Crystal record: CuNbVO6 (P1)

This crystal was modelled from CuV2O6 (P-1) by replacing 50% of the V by Nb in an ordered pattern.

How was it computed?
PBEsol: plane-wave DFT (our DFT code), gave the structure
HSE06: hybrid DFT (our DFT code), relaxed for itself
PBEsol+U: plane-wave DFT (VASP; U = 4 eV on V d, U = 7 eV on Cu d), at the PBEsol geometry

Computing times, on virtual CPUs of a shared Intel Xeon server
Method | k-points | One run
PBEsol (our DFT code) | 7×5×4 | 3.7 min on 1 CPU
PBEsol+U (VASP) | 7×5×4 | not given
M05 (VASP) | 4×3×2 | not given
HSE06 (our DFT code) | 4×3×3 | 3.5 min on 2 CPUs
PBEsol+DMFT (w2dynamics) | 10×8×6 | not given
One run is the wall time to compute the 9-atom cell from scratch, at fixed geometry with those k-points, plus any analysis of its bands, orbitals and charges, which differs between methods. Semilocal runs correct the energies, forces and stresses of HSE06 (our DFT code) for a coarse k-mesh, and a single run's time leaves them out. DMFT's k-points and times are for primitive cells, which can have fewer atoms, and one run covers its bands and all the iterations of its loop.

The HSE06 k-mesh is coarse, which can put its gap about 0.05 eV off. Bulk CuNbVO6 was computed with parallel spins. At its relaxed geometry under PBEsol, the lower of two antiparallel starts ends within 15 meV per magnetic atom, so the true order is left open.

Where are the atoms?
The crystal is triclinic, P1 (No. 1), with a = 3.713 Å, b = 4.982 Å, c = 6.836 Å, α = 77.8°, β = 85.7°, γ = 75.2°. Its sites are O (0.073, 0.886, 0.757), (0.908, 0.137, 0.247), (0.277, 0.273, 0.903), (0.742, 0.706, 0.113), (0.278, 0.466, 0.388), (0.727, 0.533, 0.590); Nb (0.209, 0.548, 0.682); V (0.792, 0.449, 0.314); Cu (0.995, 0.001, 0.006).

What does the calculation predict?
Property | PBEsol | HSE06 | PBEsol+U
Band gap (eV) | 0.61 | 3.68 | 2.28
Formation energy (eV/atom) | −2.041 | −2.138 | n/a
Spin moment per atom (μB) | 0.11 | 0.11 | 0.11
Volume per atom (Å³) | 13.28 | 14.27 | n/a
Bulk modulus (GPa) | 30 | n/a | n/a
Shear modulus (GPa) | 22 | n/a | n/a

In PBEsol the valence edge is mainly O p and Cu d; the conduction edge is mainly Cu d and O p. r2SCAN in our DFT code has no result, as its relaxation didn't settle in 14 steps. Dynamical mean-field theory (PBEsol+DMFT in w2dynamics; U = 9.4 eV and J = 0.98 eV on Cu d; U = 5.8 eV and J = 0.64 eV on V d; a static U of 8 eV on O p) describes the paramagnet at 600 K. Such results depend on U and J, and a gap is typically 0.6 eV off. The paramagnet is an insulator, whose states are 43% V and Cu d just below the gap and 80% just above. It has a gap of about 2.1 eV and unscreened d moments of up to 0.8 μB.

What is known of its stability?
At 0 K, PBEsol finds no imaginary vibration at the zone centre.